Relaxed structures: BeSnAs2

One point defect at a time was put into BeSnAs2: Be vacancy; As vacancy; As-on-Sn antisite. The perfect cell has 32 atoms. Its lattice was held, and the atoms relaxed.

A neutral Be vacancy in BeSnAs2 (I-42d), 32-atom cell, relaxed in r2SCAN:
{"group": "I-4", "cell": {"a": 7.937, "c": 22.589}, "sites": [["As", "8g", 0.025, 0.7136, 0.1889], ["As", "8g", 0.0252, 0.2229, 0.4373], ["As", "8g", 0.0253, 0.7254, 0.688], ["As", "8g", 0.0283, 0.2239, 0.9373], ["Be", "2a", 0, 0, 0], ["Be", "2b", 0, 0, 0.5], ["Be", "2d", 0, 0.5, 0.75], ["Be", "8g", 0.2468, 0.2511, 0.3741], ["Sn", "4e", 0, 0, 0.2477], ["Sn", "4f", 0, 0.5, 0.0003], ["Sn", "8g", 0.2468, 0.249, 0.1259]]}

A neutral Be vacancy in BeSnAs2 (I-42d), 32-atom cell, relaxed in PBEsol:
{"group": "I-4", "cell": {"a": 7.891, "c": 22.502}, "sites": [["As", "8g", 0.0257, 0.7042, 0.1912], ["As", "8g", 0.0269, 0.2218, 0.4373], ["As", "8g", 0.0272, 0.7244, 0.6881], ["As", "8g", 0.0307, 0.221, 0.9365], ["Be", "2a", 0, 0, 0], ["Be", "2b", 0, 0, 0.5], ["Be", "2d", 0, 0.5, 0.75], ["Be", "8g", 0.2452, 0.2532, 0.3733], ["Sn", "4e", 0, 0, 0.2471], ["Sn", "4f", 0, 0.5, 0.5006], ["Sn", "8g", 0.2454, 0.2495, 0.1264]]}

A neutral As vacancy in BeSnAs2 (I-42d), 32-atom cell, spin-polarized, relaxed in r2SCAN:
{"group": "C2", "cell": {"a": 11.225, "b": 11.225, "c": 12.612, "beta": 116.42}, "sites": [["As", "2a", 0, 0.4603, 0], ["As", "2a", 0, 0.961, 0], ["As", "2b", 0, 0.2144, 0.5], ["As", "4c", 0.1482, 0.183, 0.2484], ["As", "4c", 0.1488, 0.6805, 0.2557], ["As", "4c", 0.1488, 0.4367, 0.7463], ["As", "4c", 0.1491, 0.9376, 0.7523], ["As", "4c", 0.2459, 0.4103, 0.4996], ["As", "4c", 0.2483, 0.6591, 0.0003], ["Be", "4c", 0.1848, 0.5612, 0.1256], ["Be", "4c", 0.1896, 0.0578, 0.1246], ["Be", "4c", 0.1914, 0.3087, 0.6281], ["Be", "4c", 0.2278, 0.834, 0.6489], ["Sn", "4c", 0.053, 0.5751, 0.3951], ["Sn", "4c", 0.059, 0.8076, 0.8739], ["Sn", "4c", 0.0642, 0.0605, 0.3795], ["Sn", "4c", 0.0658, 0.3122, 0.8744]]}

A neutral As vacancy in BeSnAs2 (I-42d), 32-atom cell, spin-polarized, relaxed in PBEsol:
{"group": "C2", "cell": {"a": 11.159, "b": 11.159, "c": 12.559, "beta": 116.38}, "sites": [["As", "2a", 0, 0.462, 0], ["As", "2a", 0, 0.9628, 0], ["As", "2b", 0, 0.2167, 0.5], ["As", "4c", 0.1499, 0.4365, 0.746], ["As", "4c", 0.1504, 0.9379, 0.752], ["As", "4c", 0.1504, 0.6808, 0.2565], ["As", "4c", 0.1509, 0.1819, 0.2483], ["As", "4c", 0.2441, 0.4095, 0.4995], ["As", "4c", 0.2483, 0.6575, 0.0006], ["Be", "4c", 0.1846, 0.5612, 0.1261], ["Be", "4c", 0.1899, 0.0572, 0.1243], ["Be", "4c", 0.1912, 0.3088, 0.628], ["Be", "4c", 0.2262, 0.8325, 0.6474], ["Sn", "4c", 0.0515, 0.5772, 0.3958], ["Sn", "4c", 0.059, 0.8078, 0.8739], ["Sn", "4c", 0.0647, 0.3118, 0.8738], ["Sn", "4c", 0.0648, 0.0606, 0.3799]]}

A neutral As-on-Sn antisite in BeSnAs2 (I-42d), 32-atom cell, relaxed in r2SCAN:
{"group": "I-4", "cell": {"a": 7.937, "c": 22.589}, "sites": [["As", "2a", 0, 0, 0], ["As", "8g", 0.0254, 0.2762, 0.9398], ["As", "8g", 0.0258, 0.7746, 0.6867], ["As", "8g", 0.0262, 0.7773, 0.1875], ["As", "8g", 0.0269, 0.2755, 0.4369], ["Be", "4e", 0, 0, 0.2508], ["Be", "4f", 0, 0.5, 0.002], ["Be", "8g", 0.2475, 0.2495, 0.8756], ["Sn", "2b", 0, 0, 0.5], ["Sn", "2c", 0, 0.5, 0.25], ["Sn", "2d", 0, 0.5, 0.75], ["Sn", "8g", 0.2484, 0.7509, 0.8758]]}

A neutral As-on-Sn antisite in BeSnAs2 (I-42d), 32-atom cell, relaxed in PBEsol:
{"group": "I-4", "cell": {"a": 7.891, "c": 22.502}, "sites": [["As", "2a", 0, 0, 0], ["As", "8g", 0.0267, 0.2772, 0.94], ["As", "8g", 0.0276, 0.776, 0.6865], ["As", "8g", 0.0281, 0.7794, 0.1877], ["As", "8g", 0.0292, 0.2773, 0.4368], ["Be", "4e", 0, 0, 0.2511], ["Be", "4f", 0, 0.5, 0.0021], ["Be", "8g", 0.2465, 0.2493, 0.8756], ["Sn", "2b", 0, 0, 0.5], ["Sn", "2c", 0, 0.5, 0.25], ["Sn", "2d", 0, 0.5, 0.75], ["Sn", "8g", 0.2486, 0.7512, 0.8758]]}
